Relaxed structures: HfO2

One point defect at a time was put into HfO2: O vacancy; Hf vacancy. The perfect cell has 24 atoms. Its lattice was held, and the atoms relaxed.

A neutral O vacancy in HfO2 (P42/nmc), 24-atom cell, relaxed in PBEsol (VASP):
23
Lattice="0 0 7.1043 0 -7.1043 0 5.131 3.5522 3.5522" pbc="T T T"
Hf 0.013 -3.552 0.021
O 1.035 -3.552 1.776
O 1.053 0 1.776
Hf 0.013 -3.552 3.531
O 4.092 -1.755 3.482
O 4.092 1.755 3.482
O 1.531 -5.343 3.557
O 1.531 -1.762 3.557
Hf 2.542 -5.343 5.328
O 0.98 -3.552 5.328
O 3.596 -3.552 5.328
Hf 2.542 -1.761 5.328
O 1.049 0 5.328
O 3.608 0 5.328
O 1.531 -5.343 7.099
Hf 5.121 -3.552 7.124
O 1.531 -1.762 7.099
O 4.092 -1.755 7.175
O 4.092 1.755 7.175
O 3.603 -3.552 8.88
Hf 2.599 -1.719 8.88
Hf 2.599 1.719 8.88
Hf 5.121 -3.552 10.637

A neutral Hf vacancy in HfO2 (P42/nmc), 24-atom cell, spin-polarized, relaxed in PBEsol (VASP):
{"group": "I-4m2", "cell": {"a": 7.104, "c": 10.262}, "sites": [["Hf", "2d", 0, 0.5, 0.75], ["Hf", "4e", 0, 0, 0.2584], ["Hf", "8g", 0.2485, 0.2485, 0.5], ["O", "8i", 0, 0.216, 0.3921], ["O", "8i", 0, 0.2194, 0.8829], ["O", "8i", 0, 0.2603, 0.1244], ["O", "8i", 0, 0.275, 0.6326]]}
